Relaxed structures: CuAlTe2

The amount of Ni in CuAlTe2 was varied, by putting it in place of one Al atom in cells of 40 and 16 atoms. In each cell the atoms and the lattice relaxed.

CuAlTe2 (I-42d), relaxed in r2SCAN+rVV10 (our DFT code):
{"group": "I-42d", "cell": {"a": 6.014, "c": 11.957}, "sites": [["Al", "4b", 0, 0, 0.5], ["Cu", "4a", 0, 0, 0], ["Te", "8d", 0.2408, 0.75, 0.125]]}

Ni substituting for Al in CuAlTe2 (I-42d), 10% Ni, spin-polarized, relaxed in r2SCAN (our DFT code):
{"group": "I-4", "cell": {"a": 13.456, "c": 11.993}, "sites": [["Al", "2b", 0, 0, 0.5], ["Al", "8g", 0.0999, 0.7999, 0.7506], ["Al", "8g", 0.1014, 0.3029, 0.0021], ["Cu", "2a", 0, 0, 0], ["Cu", "2d", 0, 0.5, 0.75], ["Cu", "8g", 0.0976, 0.3003, 0.4979], ["Cu", "8g", 0.099, 0.7975, 0.2527], ["Ni", "2c", 0, 0.5, 0.25], ["Te", "8g", 0.0459, 0.648, 0.3705], ["Te", "8g", 0.0463, 0.1489, 0.125], ["Te", "8g", 0.0516, 0.6463, 0.8759], ["Te", "8g", 0.0543, 0.1521, 0.6246], ["Te", "8g", 0.2464, 0.7481, 0.1253]]}

Ni substituting for Al in CuAlTe2 (I-42d), 10% Ni, spin-polarized, relaxed in PBEsol (our DFT code) (doubtful):
{"group": "I-4", "cell": {"a": 13.331, "c": 11.923}, "sites": [["Al", "2b", 0, 0, 0.5], ["Al", "8g", 0.0995, 0.7999, 0.7508], ["Al", "8g", 0.1021, 0.3042, 0.0028], ["Cu", "2a", 0, 0, 0], ["Cu", "2d", 0, 0.5, 0.75], ["Cu", "8g", 0.097, 0.3001, 0.4973], ["Cu", "8g", 0.0988, 0.7967, 0.2528], ["Ni", "2c", 0, 0.5, 0.25], ["Te", "8g", 0.0437, 0.647, 0.368], ["Te", "8g", 0.0445, 0.1484, 0.1249], ["Te", "8g", 0.0524, 0.6444, 0.8765], ["Te", "8g", 0.0567, 0.153, 0.6246], ["Te", "8g", 0.2447, 0.747, 0.1256]]}

Ni substituting for Al in CuAlTe2 (I-42d), 10% Ni, spin-polarized, relaxed in r2SCAN+rVV10 (our DFT code):
{"group": "I-4", "cell": {"a": 13.389, "c": 11.946}, "sites": [["Al", "2b", 0, 0, 0.5], ["Al", "8g", 0.0998, 0.7998, 0.7506], ["Al", "8g", 0.1014, 0.303, 0.0022], ["Cu", "2a", 0, 0, 0], ["Cu", "2d", 0, 0.5, 0.75], ["Cu", "8g", 0.0976, 0.3003, 0.4979], ["Cu", "8g", 0.099, 0.7975, 0.2526], ["Ni", "2c", 0, 0.5, 0.25], ["Te", "8g", 0.0456, 0.6481, 0.3702], ["Te", "8g", 0.0459, 0.1487, 0.125], ["Te", "8g", 0.0518, 0.646, 0.876], ["Te", "8g", 0.0547, 0.1523, 0.6246], ["Te", "8g", 0.246, 0.748, 0.1254]]}

Ni substituting for Al in CuAlTe2 (I-42d), 25% Ni, relaxed in r2SCAN (our DFT code):
16
Lattice="-2.9893 2.9631 -5.9795 2.9893 -2.9631 -5.9795 -5.9856 -5.9332 0" pbc="T T T"
Ni -2.995 -5.931 -8.961
Cu -5.984 -2.968 -8.898
Te -4.416 -4.447 -7.534
Te -1.485 -1.543 -7.473
Al -5.993 -5.854 -5.975
Cu -8.937 -2.97 -5.988
Cu -3.031 -2.967 -5.988
Al -5.975 -0.083 -5.975
Te -4.434 -7.395 -4.49
Te -1.555 -4.467 -4.49
Te -7.486 -4.348 -4.412
Te -4.482 -1.589 -4.412
Cu -2.991 -0.002 -3.071
Al -0.002 -2.965 -2.997
Te -4.563 -4.453 -1.555
Te -1.508 -1.423 -1.494

Ni substituting for Al in CuAlTe2 (I-42d), 25% Ni, relaxed in PBEsol (our DFT code):
16
Lattice="-2.9635 2.9376 -5.9387 2.9635 -2.9376 -5.9387 -5.9348 -5.8832 0" pbc="T T T"
Ni -2.969 -5.881 -8.894
Cu -5.933 -2.944 -8.844
Te -4.363 -4.392 -7.497
Te -1.468 -1.551 -7.421
Al -5.944 -5.789 -5.935
Cu -8.865 -2.949 -5.946
Cu -3 -2.939 -5.946
Al -5.922 -0.098 -5.935
Te -4.374 -7.329 -4.464
Te -1.565 -4.433 -4.464
Te -7.435 -4.294 -4.364
Te -4.431 -1.593 -4.364
Al -0.002 -2.94 -2.979
Cu -2.965 -0.002 -3.047
Te -4.54 -4.432 -1.559
Te -1.499 -1.391 -1.482

Ni substituting for Al in CuAlTe2 (I-42d), 25% Ni, relaxed in r2SCAN+rVV10 (our DFT code):
16
Lattice="-2.9747 2.9475 -5.9567 2.9747 -2.9475 -5.9567 -5.9557 -5.9014 0" pbc="T T T"
Ni -2.979 -5.9 -8.925
Cu -5.954 -2.952 -8.865
Te -4.39 -4.418 -7.508
Te -1.475 -1.54 -7.445
Al -5.963 -5.819 -5.952
Cu -8.895 -2.955 -5.965
Cu -3.013 -2.95 -5.965
Al -5.945 -0.085 -5.952
Te -4.407 -7.355 -4.473
Te -1.552 -4.445 -4.473
Te -7.452 -4.321 -4.392
Te -4.456 -1.584 -4.392
Cu -2.976 -0.002 -3.06
Al -0.002 -2.949 -2.985
Te -4.543 -4.434 -1.551
Te -1.502 -1.411 -1.488

Ni substituting for Al in CuAlTe2 (I-42d), 25% Ni, relaxed in HSE06 (VASP):
16
Lattice="-3.0321 2.922 -6.025 3.0321 -2.922 -6.025 -6.0566 -5.8361 0" pbc="T T T"
Al -3.03 0.002 -9.02
Cu -6.059 -2.916 -8.921
Te -4.487 -4.462 -7.561
Te -1.479 -1.496 -7.535
Cu -3.064 -8.674 -6.076
Cu -2.989 -3.002 -6.076
Al -6.109 -5.738 -5.98
Al -6.008 -0.095 -5.98
Te -4.543 -7.237 -4.494
Te -1.51 -4.44 -4.494
Te -7.628 -4.171 -4.506
Te -4.489 -1.662 -4.506
Cu -3.03 0.002 -3.114
Ni -6.059 -2.916 -3.043
Te -4.598 -4.292 -1.536
Te -1.549 -1.422 -1.51
